Relaxed structures: TaMoCN

One point defect at a time was put into TaMoCN: C vacancy; Mo-on-Ta antisite (next to 6 N). The perfect cell has 32 atoms. Its lattice was held, and the atoms relaxed.

A neutral C vacancy in TaMoCN (P-6m2), 32-atom cell, relaxed in r2SCAN (VASP):
{"group": "P3m1", "cell": {"a": 5.884, "c": 11.482}, "sites": [["C", "1b", "1/3", "2/3", 0.8686], ["C", "3d", 0.3326, 0.1663, 0.8704], ["C", "3d", 0.3353, 0.1676, 0.1302], ["Mo", "1c", "2/3", "1/3", 0.2501], ["Mo", "1c", "2/3", "1/3", 0.7495], ["Mo", "3d", 0.1532, 0.3064, 0.2529], ["Mo", "3d", 0.1624, 0.3248, 0.7513], ["N", "1a", 0, 0, 0.3788], ["N", "1a", 0, 0, 0.6198], ["N", "3d", 0.0001, 0.5, 0.3767], ["N", "3d", 0.5002, 0.0004, 0.6207], ["Ta", "1c", "2/3", "1/3", 0.0009], ["Ta", "1c", "2/3", "1/3", 0.5], ["Ta", "3d", 0.1661, 0.3323, 0.9978], ["Ta", "3d", 0.1682, 0.3364, 0.5005]]}

A neutral C vacancy in TaMoCN (P-6m2), 32-atom cell, relaxed in PBEsol (VASP):
{"group": "P3m1", "cell": {"a": 5.842, "c": 11.428}, "sites": [["C", "1a", 0, 0, 0.8702], ["C", "3d", 0.0014, 0.5007, 0.1299], ["C", "3d", 0.5007, 0.0015, 0.8703], ["Mo", "1b", "1/3", "2/3", 0.2499], ["Mo", "1b", "1/3", "2/3", 0.7498], ["Mo", "3d", 0.3346, 0.1673, 0.7507], ["Mo", "3d", 0.3556, 0.1778, 0.2531], ["N", "1c", "2/3", "1/3", 0.377], ["N", "1c", "2/3", "1/3", 0.6209], ["N", "3d", 0.1664, 0.3327, 0.3764], ["N", "3d", 0.1668, 0.3336, 0.621], ["Ta", "1b", "1/3", "2/3", 0.0004], ["Ta", "1b", "1/3", "2/3", 0.4999], ["Ta", "3d", 0.3311, 0.1656, 0.5005], ["Ta", "3d", 0.3349, 0.1674, 0.9984]]}

A neutral Mo-on-Ta antisite (next to 6 N) in TaMoCN (P-6m2), 32-atom cell, relaxed in r2SCAN (VASP):
{"group": "P-6m2", "cell": {"a": 5.884, "c": 11.482}, "sites": [["C", "2i", "2/3", "1/3", 0.126], ["C", "6n", 0.1665, 0.3329, 0.1332], ["Mo", "1b", 0, 0, 0.5], ["Mo", "2g", 0, 0, 0.2486], ["Mo", "6n", 0.5113, 0.0227, 0.2496], ["N", "2h", "1/3", "2/3", 0.3798], ["N", "6n", 0.3335, 0.1667, 0.3808], ["Ta", "1a", 0, 0, 0], ["Ta", "3j", 0.0038, 0.5019, 0], ["Ta", "3k", 0.0011, 0.5006, 0.5]]}

A neutral Mo-on-Ta antisite (next to 6 N) in TaMoCN (P-6m2), 32-atom cell, relaxed in PBEsol (VASP):
{"group": "P-6m2", "cell": {"a": 5.842, "c": 11.428}, "sites": [["C", "2i", "2/3", "1/3", 0.1294], ["C", "6n", 0.1667, 0.3333, 0.1318], ["Mo", "1b", 0, 0, 0.5], ["Mo", "2g", 0, 0, 0.2503], ["Mo", "6n", 0.5044, 0.0088, 0.2501], ["N", "2h", "1/3", "2/3", 0.3792], ["N", "6n", 0.3335, 0.1667, 0.3803], ["Ta", "1a", 0, 0, 0], ["Ta", "3j", 0.0016, 0.5008, 0], ["Ta", "3k", 0.5, 0.0001, 0.5]]}
